Relaxed structures: AuSn3Te4

One point defect at a time was put into AuSn3Te4: Te-on-Sn antisite (site 1 of 3); Te-on-Au antisite. The perfect cell has 32 atoms. Its lattice was held, and the atoms relaxed.

AuSn3Te4 (R3m), relaxed in r2SCAN:
{"group": "R3m", "cell": {"a": 4.387, "c": 46.188}, "sites": [["Au", "3a", 0, 0, 0.0002], ["Sn", "3a", 0, 0, 0.2393], ["Sn", "3a", 0, 0, 0.4017], ["Sn", "3a", 0, 0, 0.8204], ["Te", "3a", 0, 0, 0.1048], ["Te", "3a", 0, 0, 0.5227], ["Te", "3a", 0, 0, 0.6872], ["Te", "3a", 0, 0, 0.9405]]}

AuSn3Te4 (R3m), relaxed in PBEsol:
{"group": "R3m", "cell": {"a": 4.346, "c": 44.921}, "sites": [["Au", "3a", 0, 0, 0.0001], ["Sn", "3a", 0, 0, 0.1807], ["Sn", "3a", 0, 0, 0.5987], ["Sn", "3a", 0, 0, 0.7625], ["Te", "3a", 0, 0, 0.0599], ["Te", "3a", 0, 0, 0.3111], ["Te", "3a", 0, 0, 0.4764], ["Te", "3a", 0, 0, 0.8937]]}

A neutral Te-on-Sn antisite (site 1 of 3) in AuSn3Te4 (R3m), 32-atom cell, relaxed in r2SCAN:
{"group": "R3m", "cell": {"a": 8.775, "c": 46.188}, "sites": [["Au", "3a", 0, 0, 0.0008], ["Au", "9b", 0.1678, 0.3357, 0.3321], ["Sn", "3a", 0, 0, 0.2396], ["Sn", "3a", 0, 0, 0.4019], ["Sn", "9b", 0.1691, 0.3383, 0.5719], ["Sn", "9b", 0.1693, 0.3386, 0.7326], ["Sn", "9b", 0.1714, 0.3428, 0.1499], ["Te", "3a", 0, 0, 0.1044], ["Te", "3a", 0, 0, 0.5213], ["Te", "3a", 0, 0, 0.6897], ["Te", "3a", 0, 0, 0.8255], ["Te", "3a", 0, 0, 0.9415], ["Te", "9b", 0.0014, 0.5007, 0.9401], ["Te", "9b", 0.1676, 0.3353, 0.4396], ["Te", "9b", 0.1681, 0.3362, 0.0242], ["Te", "9b", 0.1715, 0.343, 0.857]]}

A neutral Te-on-Sn antisite (site 1 of 3) in AuSn3Te4 (R3m), 32-atom cell, relaxed in PBEsol:
{"group": "R3m", "cell": {"a": 8.693, "c": 44.921}, "sites": [["Au", "3a", 0, 0, 0.9993], ["Au", "9b", 0.0023, 0.5011, 0.001], ["Sn", "3a", 0, 0, 0.5986], ["Sn", "3a", 0, 0, 0.762], ["Sn", "9b", 0.004, 0.502, 0.7631], ["Sn", "9b", 0.0044, 0.5022, 0.6002], ["Sn", "9b", 0.0062, 0.5031, 0.1827], ["Te", "3a", 0, 0, 0.0591], ["Te", "3a", 0, 0, 0.1779], ["Te", "3a", 0, 0, 0.3096], ["Te", "3a", 0, 0, 0.4766], ["Te", "3a", 0, 0, 0.8937], ["Te", "9b", 0.0028, 0.5014, 0.3092], ["Te", "9b", 0.0031, 0.5015, 0.893], ["Te", "9b", 0.0093, 0.5047, 0.4758], ["Te", "9b", 0.1667, 0.3334, 0.3938]]}

A neutral Te-on-Au antisite in AuSn3Te4 (R3m), 32-atom cell, relaxed in r2SCAN:
32
Lattice="8.7747 0 0 4.3874 -7.5991 0 -4.3874 2.533 -15.3959" pbc="T T T"
Te 8.761 -5.061 -15.144
Te -0.013 0.005 -14.341
Te 2.354 -3.694 -14.182
Te 6.394 -3.695 -14.182
Te 4.373 -0.195 -14.182
Sn -0.014 -2.484 -12.222
Sn -2.169 1.249 -12.222
Sn 2.142 1.249 -12.222
Sn 4.374 -2.528 -11.986
Te 8.761 -5.061 -10.582
Te 4.373 -5.096 -10.485
Te 2.15 -1.244 -10.485
Te 6.598 -1.244 -10.485
Sn 2.151 -3.812 -8.355
Sn 6.597 -3.812 -8.355
Sn 4.374 0.039 -8.355
Sn -0.013 0.005 -8.253
Te 4.374 -2.528 -6.78
Te 6.58 -6.321 -6.668
Te 10.942 -6.321 -6.668
Te 8.761 -2.542 -6.668
Sn 4.374 -5.007 -4.469
Sn 2.227 -1.289 -4.469
Sn 6.52 -1.289 -4.47
Sn 8.761 -5.061 -4.311
Te -0.014 0.005 -3.093
Te 2.192 -3.788 -2.77
Te 6.555 -3.788 -2.77
Te 4.374 -0.009 -2.77
Au 2.216 -3.774 -0.061
Au 6.531 -3.775 -0.061
Au 4.373 -0.037 -0.061

A neutral Te-on-Au antisite in AuSn3Te4 (R3m), 32-atom cell, relaxed in PBEsol:
32
Lattice="8.6926 0 0 4.3463 -7.528 0 -4.3463 2.5093 -14.9738" pbc="T T T"
Te 8.675 -5.016 -14.756
Te -0.014 0.005 -13.941
Te 2.352 -3.648 -13.762
Te 6.309 -3.645 -13.757
Te 4.333 -0.223 -13.757
Sn -0.013 -2.463 -11.913
Sn -2.15 1.239 -11.913
Sn 2.123 1.238 -11.913
Sn 4.332 -2.505 -11.617
Te 8.678 -5.014 -10.251
Te 4.332 -5.073 -10.139
Te 2.108 -1.221 -10.139
Te 6.556 -1.221 -10.14
Sn 2.127 -3.778 -8.16
Sn 6.539 -3.778 -8.16
Sn 4.333 0.043 -8.16
Sn -0.013 0.005 -8.036
Te 4.333 -2.504 -6.543
Te 6.529 -6.255 -6.446
Te 10.83 -6.255 -6.446
Te 8.679 -2.531 -6.446
Sn 4.334 -4.967 -4.405
Sn 2.201 -1.273 -4.405
Sn 6.467 -1.272 -4.404
Sn 8.68 -5.013 -4.288
Te -0.012 0.006 -2.954
Te 2.173 -3.751 -2.727
Te 6.495 -3.752 -2.727
Te 4.333 -0.009 -2.727
Au 2.186 -3.744 -0.061
Au 6.479 -3.742 -0.062
Au 4.334 -0.027 -0.062
